Relaxed structures: ZnCN2

In ZnCN2, one N atom in 16 was replaced by Ge, As or Se. All runs used one cell of 32 atoms, in which the atoms and the lattice relaxed.

ZnCN2 (C2), relaxed in HSE06:
{"group": "C2", "cell": {"a": 10.435, "b": 8.95, "c": 5.367, "beta": 120.95}, "sites": [["C", "2a", 0, 0.6778, 0], ["C", "2b", 0, 0.3221, 0.5], ["C", "4c", 0.1778, 0, 0.4279], ["N", "4c", 0.0593, 0.6747, 0.8548], ["N", "4c", 0.0594, 0.3253, 0.7637], ["N", "4c", 0.1747, 0.9407, 0.6291], ["N", "4c", 0.1747, 0.0594, 0.2203], ["Zn", "2a", 0, 0.2038, 0], ["Zn", "2b", 0, 0.7962, 0.5], ["Zn", "4c", 0.2038, 0.5, 0.9538]]}

ZnCN2 (started in C2), relaxed in PBEsol:
{"group": "I-42d", "cell": {"a": 8.785, "c": 5.395}, "sites": [["C", "8d", 0.0699, 0.75, 0.125], ["N", "16e", 0.074, 0.691, 0.9185], ["Zn", "8d", 0.0454, 0.25, 0.625]]}

ZnCN2 (started in C2), relaxed in r2SCAN+rVV10:
{"group": "I-42d", "cell": {"a": 8.67, "c": 5.45}, "sites": [["C", "8d", 0.0657, 0.75, 0.125], ["N", "16e", 0.07, 0.692, 0.9205], ["Zn", "8d", 0.0467, 0.25, 0.625]]}

Ge substituting for N in ZnCN2 (C2), 1 in 16, spin-polarized, relaxed in HSE06:
32
Lattice="4.64 -4.7778 2.7389 -4.4985 -4.578 2.8287 -4.3856 -4.3654 -7.9676" pbc="T T T"
N -5.005 -7.228 -5.647
N -1.55 -5.219 -4.809
N -1.265 -8.339 -4.589
C -5.044 -6.633 -4.581
N -7.056 -9.73 -4.209
C -1.878 -8.476 -3.591
N -5.125 -6.058 -3.514
N -3.433 -11.964 -3.386
Zn -2.197 -4.057 -3.254
C -6.549 -9.735 -3.099
N 0.844 -6.526 -2.877
Ge -3.031 -8.579 -2.118
C -0.677 -2.161 -1.986
Zn -4.106 -6.501 -1.885
Zn -4.512 -11.192 -1.84
C 0.769 -7.081 -1.798
N -2.669 -5.06 -1.578
N -0.66 -1.73 -0.839
N 0.774 -7.626 -0.704
C -2.121 -5.201 -0.497
Zn -2.09 -9.779 -0.318
N -5.277 -7.141 -0.302
N 1.731 -3.994 0.515
N -1.609 -5.389 0.6
Zn 0.468 -2.351 0.715
Zn -0.347 -7.001 0.848
N -1.551 -8.604 1.228
Zn 2.355 -5.24 1.952
Zn -2.171 -4.214 2.161
C -2.158 -8.6 2.283
N 0.846 -6.496 2.402
C 0.889 -7.056 3.488

Ge substituting for N in ZnCN2 (C2), 1 in 16, spin-polarized, relaxed in PBEsol:
32
Lattice="4.5516 -4.6892 2.7503 -4.398 -4.4747 2.8478 -4.2796 -4.2671 -8.0084" pbc="T T T"
N -4.866 -7.055 -5.69
N -1.51 -5.086 -4.819
N -1.245 -8.146 -4.611
C -4.893 -6.47 -4.607
N -6.875 -9.499 -4.239
C -1.85 -8.321 -3.591
N -4.974 -5.908 -3.521
N -3.348 -11.731 -3.398
Zn -2.138 -3.972 -3.267
C -6.391 -9.493 -3.108
N 0.834 -6.423 -2.906
Ge -2.996 -8.465 -2.133
C -0.636 -2.096 -2.002
Zn -3.998 -6.371 -1.892
Zn -4.391 -10.964 -1.849
C 0.744 -6.958 -1.808
N -2.581 -4.951 -1.599
N -0.625 -1.688 -0.837
N 0.756 -7.48 -0.691
C -2.05 -5.075 -0.497
Zn -2.028 -9.579 -0.313
N -5.144 -6.954 -0.316
N 1.699 -3.923 0.525
N -1.559 -5.264 0.619
Zn 0.46 -2.3 0.712
Zn -0.315 -6.853 0.854
N -1.515 -8.434 1.217
Zn 2.33 -5.11 1.979
Zn -2.117 -4.128 2.174
C -2.106 -8.435 2.293
N 0.837 -6.366 2.407
C 0.87 -6.923 3.505

Ge substituting for N in ZnCN2 (C2), 1 in 16, spin-polarized, relaxed in r2SCAN:
32
Lattice="4.5536 -4.707 2.7591 -4.4063 -4.4956 2.8605 -4.2828 -4.2753 -8.0181" pbc="T T T"
N -4.86 -7.089 -5.681
N -1.529 -5.108 -4.827
N -1.232 -8.206 -4.616
C -4.89 -6.505 -4.604
N -6.892 -9.528 -4.226
C -1.818 -8.354 -3.593
N -4.972 -5.943 -3.525
N -3.369 -11.759 -3.398
Zn -2.151 -3.971 -3.276
C -6.411 -9.53 -3.1
N 0.821 -6.432 -2.903
Ge -2.927 -8.437 -2.106
C -0.633 -2.113 -2.008
Zn -3.993 -6.374 -1.882
Zn -4.414 -10.997 -1.842
C 0.733 -6.966 -1.81
N -2.596 -4.916 -1.579
N -0.621 -1.718 -0.844
N 0.739 -7.49 -0.701
C -2.066 -5.067 -0.487
Zn -2.03 -9.624 -0.305
N -5.151 -6.975 -0.308
N 1.704 -3.958 0.521
N -1.58 -5.278 0.622
Zn 0.465 -2.325 0.717
Zn -0.337 -6.877 0.86
N -1.505 -8.488 1.246
Zn 2.326 -5.157 1.974
Zn -2.132 -4.14 2.189
C -2.102 -8.487 2.311
N 0.814 -6.391 2.428
C 0.851 -6.946 3.52

Ge substituting for N in ZnCN2 (C2), 1 in 16, spin-polarized, relaxed in r2SCAN+rVV10:
32
Lattice="4.4889 -4.6622 2.7736 -4.343 -4.4463 2.8855 -4.2093 -4.2211 -8.0582" pbc="T T T"
N -4.761 -6.998 -5.704
N -1.516 -5.045 -4.846
N -1.2 -8.142 -4.627
C -4.785 -6.416 -4.625
N -6.775 -9.405 -4.236
C -1.776 -8.291 -3.598
N -4.866 -5.857 -3.545
N -3.333 -11.637 -3.411
Zn -2.113 -3.919 -3.295
C -6.315 -9.408 -3.101
N 0.799 -6.38 -2.916
Ge -2.88 -8.355 -2.11
C -0.596 -2.085 -2.029
Zn -3.915 -6.281 -1.888
Zn -4.341 -10.876 -1.841
C 0.705 -6.896 -1.815
N -2.536 -4.822 -1.58
N -0.59 -1.715 -0.857
N 0.713 -7.405 -0.7
C -2.024 -4.98 -0.481
Zn -2.003 -9.527 -0.296
N -5.056 -6.872 -0.311
N 1.686 -3.939 0.524
N -1.56 -5.205 0.634
Zn 0.459 -2.31 0.719
Zn -0.335 -6.803 0.87
N -1.485 -8.417 1.262
Zn 2.3 -5.114 1.987
Zn -2.104 -4.097 2.213
C -2.07 -8.421 2.333
N 0.786 -6.328 2.452
C 0.817 -6.881 3.545

As substituting for N in ZnCN2 (C2), 1 in 16, relaxed in HSE06:
32
Lattice="4.6202 -4.697 2.6837 -4.5437 -4.5624 2.7757 -4.4293 -4.4416 -7.9507" pbc="T T T"
N -5.089 -7.26 -5.645
N -1.687 -5.308 -4.768
C -5.119 -6.639 -4.594
N -1.304 -8.366 -4.536
N -7.173 -9.783 -4.245
C -2.019 -8.495 -3.603
N -3.557 -12.028 -3.469
N -5.182 -6.036 -3.538
Zn -2.247 -4.096 -3.254
C -6.7 -9.794 -3.118
As -3.303 -8.745 -2.363
C -0.666 -2.22 -1.996
Zn -4.614 -11.213 -1.918
C 0.772 -6.966 -1.857
Zn -4.152 -6.547 -1.913
N -2.739 -5.133 -1.601
N -0.656 -1.75 -0.866
N 0.768 -7.525 -0.769
C -2.169 -5.214 -0.524
Zn -2.14 -9.593 -0.449
N -5.293 -7.231 -0.35
N -3.701 -10.963 -0.155
N 1.748 -3.94 0.481
N -1.62 -5.332 0.56
Zn 0.456 -2.336 0.706
Zn -0.337 -6.919 0.791
N -1.605 -8.485 1.126
Zn 2.375 -5.165 1.93
Zn -2.194 -4.195 2.141
C -2.199 -8.508 2.189
N 0.848 -6.42 2.337
C 0.853 -7.011 3.408

As substituting for N in ZnCN2 (C2), 1 in 16, relaxed in PBEsol:
32
Lattice="4.5363 -4.6182 2.6886 -4.4638 -4.4809 2.7942 -4.336 -4.3567 -7.9689" pbc="T T T"
N -4.967 -7.126 -5.668
N -1.652 -5.211 -4.761
C -4.997 -6.5 -4.608
N -1.279 -8.23 -4.547
N -7.021 -9.601 -4.256
C -1.993 -8.353 -3.588
N -5.069 -5.896 -3.543
N -3.488 -11.824 -3.449
Zn -2.195 -4.024 -3.261
C -6.569 -9.607 -3.11
As -3.276 -8.601 -2.361
C -0.632 -2.172 -2.009
Zn -4.534 -11.055 -1.9
C 0.751 -6.845 -1.861
Zn -4.085 -6.406 -1.917
N -2.674 -5.024 -1.613
N -0.629 -1.729 -0.859
N 0.752 -7.39 -0.755
Zn -2.112 -9.407 -0.454
C -2.116 -5.102 -0.518
N -5.189 -7.077 -0.366
N -3.633 -10.776 -0.159
N 1.721 -3.888 0.49
N -1.581 -5.23 0.583
Zn 0.448 -2.304 0.704
Zn -0.316 -6.798 0.802
N -1.576 -8.344 1.119
Zn 2.344 -5.064 1.951
C -2.157 -8.377 2.2
Zn -2.146 -4.132 2.159
N 0.829 -6.308 2.348
C 0.827 -6.894 3.432

As substituting for N in ZnCN2 (C2), 1 in 16, relaxed in r2SCAN:
32
Lattice="4.5391 -4.6297 2.6961 -4.4685 -4.4902 2.8085 -4.3326 -4.3576 -7.9841" pbc="T T T"
N -4.96 -7.13 -5.666
N -1.672 -5.226 -4.771
C -4.991 -6.506 -4.612
N -1.249 -8.267 -4.543
N -7.022 -9.606 -4.248
C -1.959 -8.375 -3.592
N -5.062 -5.903 -3.552
N -3.505 -11.847 -3.466
Zn -2.206 -4.021 -3.27
C -6.579 -9.62 -3.105
As -3.238 -8.593 -2.357
C -0.624 -2.182 -2.018
Zn -4.534 -11.053 -1.905
C 0.74 -6.85 -1.864
Zn -4.079 -6.406 -1.912
N -2.68 -5.001 -1.598
N -0.616 -1.748 -0.871
N 0.735 -7.398 -0.766
C -2.123 -5.093 -0.511
Zn -2.11 -9.429 -0.439
N -5.19 -7.085 -0.357
N -3.646 -10.79 -0.141
N 1.73 -3.91 0.492
N -1.59 -5.23 0.583
Zn 0.455 -2.318 0.708
Zn -0.328 -6.808 0.806
N -1.569 -8.376 1.15
Zn 2.353 -5.094 1.956
C -2.152 -8.406 2.224
Zn -2.155 -4.134 2.172
N 0.82 -6.324 2.363
C 0.814 -6.914 3.438

As substituting for N in ZnCN2 (C2), 1 in 16, relaxed in r2SCAN+rVV10:
32
Lattice="4.4748 -4.582 2.7003 -4.4203 -4.4471 2.8329 -4.2624 -4.3086 -8.0043" pbc="T T T"
N -4.873 -7.043 -5.673
N -1.669 -5.188 -4.772
C -4.909 -6.408 -4.625
N -1.196 -8.23 -4.525
N -6.918 -9.503 -4.242
C -1.924 -8.316 -3.585
N -4.984 -5.797 -3.571
N -3.483 -11.741 -3.465
Zn -2.175 -3.977 -3.282
C -6.501 -9.523 -3.09
As -3.231 -8.502 -2.376
C -0.59 -2.164 -2.039
Zn -4.48 -10.956 -1.891
C 0.715 -6.769 -1.867
Zn -4.034 -6.305 -1.918
N -2.636 -4.914 -1.594
N -0.582 -1.758 -0.882
N 0.707 -7.31 -0.766
C -2.09 -5.012 -0.502
Zn -2.111 -9.303 -0.442
N -5.118 -6.997 -0.363
N -3.617 -10.676 -0.125
N 1.721 -3.894 0.501
N -1.57 -5.159 0.597
Zn 0.451 -2.311 0.712
Zn -0.326 -6.737 0.818
N -1.561 -8.299 1.166
Zn 2.335 -5.057 1.971
C -2.127 -8.341 2.248
Zn -2.128 -4.097 2.199
N 0.796 -6.264 2.386
C 0.777 -6.855 3.46

Se substituting for N in ZnCN2 (C2), 1 in 16, spin-polarized, relaxed in HSE06:
32
Lattice="4.5754 -4.6214 2.6674 -4.6116 -4.5843 2.7854 -4.4656 -4.4667 -7.932" pbc="T T T"
N -5.161 -7.283 -5.632
N -1.673 -5.251 -4.808
C -5.197 -6.689 -4.566
N -1.444 -8.334 -4.536
N -7.285 -9.8 -4.252
N -3.687 -11.987 -3.463
N -5.27 -6.109 -3.497
C -1.777 -8.173 -3.381
Zn -2.279 -4.129 -3.254
C -6.785 -9.788 -3.136
Se -3.322 -8.78 -2.42
C -0.718 -2.223 -1.977
Zn -4.781 -11.306 -1.887
C 0.706 -6.921 -1.877
Zn -4.269 -6.6 -1.848
N -2.816 -5.21 -1.632
N -0.714 -1.744 -0.856
N 0.679 -7.491 -0.797
C -2.248 -5.243 -0.549
Zn -2.283 -9.6 -0.395
N -5.402 -7.274 -0.319
N -3.807 -10.935 -0.164
N 1.689 -3.896 0.448
N -1.692 -5.318 0.533
Zn 0.42 -2.286 0.705
Zn -0.412 -6.906 0.779
N -1.712 -8.446 1.114
Zn 2.266 -5.058 1.989
Zn -2.241 -4.191 2.119
C -2.316 -8.475 2.177
N 0.752 -6.364 2.319
C 0.754 -6.949 3.393

Se substituting for N in ZnCN2 (C2), 1 in 16, spin-polarized, relaxed in PBEsol:
32
Lattice="4.4915 -4.5415 2.6776 -4.5315 -4.506 2.8026 -4.3808 -4.3831 -7.9564" pbc="T T T"
N -5.054 -7.151 -5.662
N -1.644 -5.145 -4.81
C -5.082 -6.56 -4.582
N -1.421 -8.182 -4.538
N -7.145 -9.622 -4.271
N -3.633 -11.792 -3.454
N -5.159 -5.988 -3.498
C -1.749 -8.037 -3.367
Zn -2.238 -4.059 -3.261
C -6.664 -9.6 -3.137
Se -3.286 -8.657 -2.418
C -0.692 -2.173 -1.986
Zn -4.686 -11.107 -1.882
C 0.674 -6.804 -1.883
Zn -4.198 -6.48 -1.851
N -2.757 -5.11 -1.648
N 0.651 -7.363 -0.786
N -0.694 -1.712 -0.848
C -2.2 -5.136 -0.548
Zn -2.246 -9.414 -0.395
N -5.304 -7.132 -0.328
N -3.741 -10.748 -0.167
N 1.657 -3.842 0.464
N -1.656 -5.216 0.55
Zn 0.406 -2.251 0.705
Zn -0.394 -6.784 0.788
N -1.68 -8.304 1.116
Zn 2.224 -4.956 2.009
Zn -2.196 -4.131 2.133
C -2.275 -8.344 2.195
N 0.729 -6.251 2.33
C 0.723 -6.838 3.414

Se substituting for N in ZnCN2 (C2), 1 in 16, spin-polarized, relaxed in r2SCAN:
32
Lattice="4.4907 -4.546 2.6803 -4.5505 -4.5232 2.8169 -4.3858 -4.3931 -7.9642" pbc="T T T"
N -5.06 -7.162 -5.656
N -1.671 -5.169 -4.814
C -5.092 -6.568 -4.584
N -1.409 -8.226 -4.538
N -7.164 -9.645 -4.26
N -3.668 -11.823 -3.461
N -5.168 -5.992 -3.509
C -1.731 -8.075 -3.374
Zn -2.249 -4.061 -3.266
C -6.694 -9.632 -3.126
Se -3.29 -8.657 -2.415
C -0.689 -2.184 -1.996
Zn -4.714 -11.139 -1.874
C 0.665 -6.805 -1.879
Zn -4.213 -6.479 -1.846
N -2.769 -5.1 -1.634
N -0.687 -1.732 -0.86
N 0.63 -7.367 -0.791
C -2.213 -5.135 -0.54
Zn -2.272 -9.434 -0.386
N -5.323 -7.148 -0.322
N -3.772 -10.77 -0.144
N 1.659 -3.864 0.46
N -1.671 -5.218 0.552
Zn 0.41 -2.26 0.707
Zn -0.416 -6.8 0.797
N -1.693 -8.335 1.142
Zn 2.22 -4.983 2.013
Zn -2.207 -4.136 2.149
C -2.29 -8.377 2.213
N 0.711 -6.267 2.347
C 0.701 -6.856 3.424

Se substituting for N in ZnCN2 (C2), 1 in 16, spin-polarized, relaxed in r2SCAN+rVV10:
32
Lattice="4.4223 -4.4883 2.6869 -4.5093 -4.484 2.8402 -4.3272 -4.3501 -7.9919" pbc="T T T"
N -4.986 -7.081 -5.668
N -1.67 -5.123 -4.825
C -5.018 -6.481 -4.599
N -1.389 -8.171 -4.533
N -7.079 -9.546 -4.263
N -5.097 -5.9 -3.528
C -1.711 -8.021 -3.368
Zn -2.222 -4.018 -3.279
C -6.631 -9.535 -3.121
Se -3.29 -8.576 -2.434
C -0.663 -2.162 -2.014
Zn -4.673 -11.043 -1.866
C 0.629 -6.722 -1.886
Zn -4.176 -6.389 -1.852
N -2.732 -5.023 -1.636
N -0.665 -1.733 -0.87
N 0.591 -7.277 -0.795
C -2.187 -5.056 -0.536
Zn -2.283 -9.311 -0.389
N -5.263 -7.065 -0.324
N -3.757 -10.659 -0.133
N 1.637 -3.843 0.463
N -1.657 -5.144 0.561
Zn 0.4 -2.24 0.712
Zn -0.423 -6.73 0.806
N -1.696 -8.256 1.158
Zn 2.182 -4.933 2.028
C -2.28 -8.31 2.235
Zn -2.179 -4.099 2.173
N 0.673 -6.202 2.37
C 0.653 -6.792 3.445
N 0.661 -7.367 4.524
